Relaxed structures: Hf3ZrTi2N6

Biaxial strain was applied to Hf3ZrTi2N6 in the (001) plane. Positive strain is tensile. Indices refer to the conventional cell of the ordered crystal (Pm). The atoms and the rest of the lattice relaxed, so that the only stress is the imposed one.

Hf3ZrTi2N6 (Pm), -1.5% biaxial strain in the (001) plane, relaxed in PBE (VASP):
{"group": "Pm", "cell": {"a": 5.39, "b": 3.11, "c": 7.824, "beta": 90.17}, "sites": [["Hf", "1a", 0.3376, 0, 0.3303], ["Hf", "1a", 0.9951, 0, 0.9985], ["Hf", "1b", 0.1701, 0.5, 0.6697], ["N", "1a", 0.0026, 0, 0.5075], ["N", "1a", 0.3392, 0, 0.8364], ["N", "1a", 0.6587, 0, 0.1564], ["N", "1b", 0.1731, 0.5, 0.1614], ["N", "1b", 0.4984, 0.5, 0.5072], ["N", "1b", 0.8273, 0.5, 0.8308], ["Ti", "1a", 0.6649, 0, 0.6715], ["Ti", "1b", 0.5039, 0.5, 0.9941], ["Zr", "1b", 0.829, 0.5, 0.3362]]}

Hf3ZrTi2N6 (Pm), -0.75% biaxial strain in the (001) plane, relaxed in PBE (VASP):
{"group": "Pm", "cell": {"a": 5.431, "b": 3.133, "c": 7.778, "beta": 90.17}, "sites": [["Hf", "1a", 0.3381, 0, 0.3299], ["Hf", "1a", 0.9946, 0, 0.9986], ["Hf", "1b", 0.1703, 0.5, 0.6697], ["N", "1a", 0.0032, 0, 0.5072], ["N", "1a", 0.3387, 0, 0.8363], ["N", "1a", 0.659, 0, 0.1569], ["N", "1b", 0.1728, 0.5, 0.1617], ["N", "1b", 0.4977, 0.5, 0.5067], ["N", "1b", 0.8279, 0.5, 0.831], ["Ti", "1a", 0.6646, 0, 0.6718], ["Ti", "1b", 0.5046, 0.5, 0.9937], ["Zr", "1b", 0.8286, 0.5, 0.3366]]}

Hf3ZrTi2N6 (Pm), +0.75% biaxial strain in the (001) plane, relaxed in PBE (VASP):
{"group": "Pm", "cell": {"a": 5.513, "b": 3.181, "c": 7.687, "beta": 90.14}, "sites": [["Hf", "1a", 0.3389, 0, 0.3287], ["Hf", "1a", 0.9937, 0, 0.9989], ["Hf", "1b", 0.1708, 0.5, 0.6696], ["N", "1a", 0.0045, 0, 0.5065], ["N", "1a", 0.3375, 0, 0.8361], ["N", "1a", 0.6596, 0, 0.1579], ["N", "1b", 0.1722, 0.5, 0.1623], ["N", "1b", 0.4962, 0.5, 0.5056], ["N", "1b", 0.8291, 0.5, 0.8313], ["Ti", "1a", 0.664, 0, 0.6729], ["Ti", "1b", 0.5059, 0.5, 0.9923], ["Zr", "1b", 0.8276, 0.5, 0.3378]]}

Hf3ZrTi2N6 (Pm), +1.5% biaxial strain in the (001) plane, relaxed in PBE (VASP):
{"group": "Pm", "cell": {"a": 5.554, "b": 3.204, "c": 7.641, "beta": 90.13}, "sites": [["Hf", "1a", 0.3393, 0, 0.3281], ["Hf", "1a", 0.9931, 0, 0.999], ["Hf", "1b", 0.1712, 0.5, 0.6696], ["N", "1a", 0.0053, 0, 0.5062], ["N", "1a", 0.3369, 0, 0.836], ["N", "1a", 0.66, 0, 0.1584], ["N", "1b", 0.1717, 0.5, 0.1625], ["N", "1b", 0.4954, 0.5, 0.5051], ["N", "1b", 0.8297, 0.5, 0.8314], ["Ti", "1a", 0.6636, 0, 0.6736], ["Ti", "1b", 0.5067, 0.5, 0.9916], ["Zr", "1b", 0.8271, 0.5, 0.3386]]}

Hf3ZrTi2N6 (Pm), +1.5% biaxial strain in the (001) plane, other dimensions held, relaxed in PBE (VASP):
{"group": "Pm", "cell": {"a": 5.554, "b": 3.204, "c": 7.732, "beta": 90.15}, "sites": [["Hf", "1a", 0.3392, 0, 0.328], ["Hf", "1a", 0.9932, 0, 0.9991], ["Hf", "1b", 0.1712, 0.5, 0.6692], ["N", "1a", 0.0055, 0, 0.5062], ["N", "1a", 0.3363, 0, 0.8358], ["N", "1a", 0.6602, 0, 0.1584], ["N", "1b", 0.1715, 0.5, 0.1626], ["N", "1b", 0.4953, 0.5, 0.5049], ["N", "1b", 0.8303, 0.5, 0.8317], ["Ti", "1a", 0.6637, 0, 0.6737], ["Ti", "1b", 0.5063, 0.5, 0.9917], ["Zr", "1b", 0.8273, 0.5, 0.3386]]}
